Relaxed structures: BaAl2HfO6

In BaAl2HfO6, every Hf atom was replaced by Ti, Zr or Sn. Each began in the structure of BaAl2HfO6, and the atoms and the lattice relaxed within its symmetry.

BaAl2TiO6 (P4/mmm), unstable to distortion according to a learned potential, relaxed in r2SCAN (VASP):
{"group": "P4/mmm", "cell": {"a": 3.727, "c": 7.392}, "sites": [["Al", "2g", 0, 0, 0.2603], ["Ba", "1c", 0.5, 0.5, 0], ["O", "1a", 0, 0, 0], ["O", "1b", 0, 0, 0.5], ["O", "4i", 0, 0.5, 0.2902], ["Ti", "1d", 0.5, 0.5, 0.5]]}

BaAl2TiO6 (P4/mmm), unstable to distortion according to a learned potential, relaxed in LAK (VASP):
{"group": "P4/mmm", "cell": {"a": 3.752, "c": 7.447}, "sites": [["Al", "2g", 0, 0, 0.2613], ["Ba", "1c", 0.5, 0.5, 0], ["O", "1a", 0, 0, 0], ["O", "1b", 0, 0, 0.5], ["O", "4i", 0, 0.5, 0.2905], ["Ti", "1d", 0.5, 0.5, 0.5]]}

BaAl2ZrO6 (P4/mmm), unstable to distortion according to a learned potential, relaxed in r2SCAN (VASP):
{"group": "P4/mmm", "cell": {"a": 3.744, "c": 7.462}, "sites": [["Al", "2g", 0, 0, 0.2582], ["Ba", "1c", 0.5, 0.5, 0], ["O", "1a", 0, 0, 0], ["O", "1b", 0, 0, 0.5], ["O", "4i", 0, 0.5, 0.2874], ["Zr", "1d", 0.5, 0.5, 0.5]]}

BaAl2ZrO6 (P4/mmm), unstable to distortion according to a learned potential, relaxed in LAK (VASP):
{"group": "P4/mmm", "cell": {"a": 3.772, "c": 7.521}, "sites": [["Al", "2g", 0, 0, 0.259], ["Ba", "1c", 0.5, 0.5, 0], ["O", "1a", 0, 0, 0], ["O", "1b", 0, 0, 0.5], ["O", "4i", 0, 0.5, 0.2876], ["Zr", "1d", 0.5, 0.5, 0.5]]}

BaAl2SnO6 (P4/mmm), unstable to distortion according to a learned potential, relaxed in LAK (VASP):
{"group": "P4/mmm", "cell": {"a": 3.827, "c": 7.428}, "sites": [["Al", "2g", 0, 0, 0.2601], ["Ba", "1c", 0.5, 0.5, 0], ["O", "1a", 0, 0, 0], ["O", "1b", 0, 0, 0.5], ["O", "4i", 0, 0.5, 0.2844], ["Sn", "1d", 0.5, 0.5, 0.5]]}

BaAl2TiO6 (P4/mmm), held on the lattice of BaAl2HfO6, relaxed in r2SCAN (VASP):
{"group": "P4/mmm", "cell": {"a": 3.735, "c": 7.439}, "sites": [["Al", "2g", 0, 0, 0.2611], ["Ba", "1c", 0.5, 0.5, 0], ["O", "1a", 0, 0, 0], ["O", "1b", 0, 0, 0.5], ["O", "4i", 0, 0.5, 0.2905], ["Ti", "1d", 0.5, 0.5, 0.5]]}

BaAl2TiO6 (P4/mmm), held on the lattice of BaAl2HfO6, relaxed in LAK (VASP):
{"group": "P4/mmm", "cell": {"a": 3.761, "c": 7.494}, "sites": [["Al", "2g", 0, 0, 0.262], ["Ba", "1c", 0.5, 0.5, 0], ["O", "1a", 0, 0, 0], ["O", "1b", 0, 0, 0.5], ["O", "4i", 0, 0.5, 0.2909], ["Ti", "1d", 0.5, 0.5, 0.5]]}
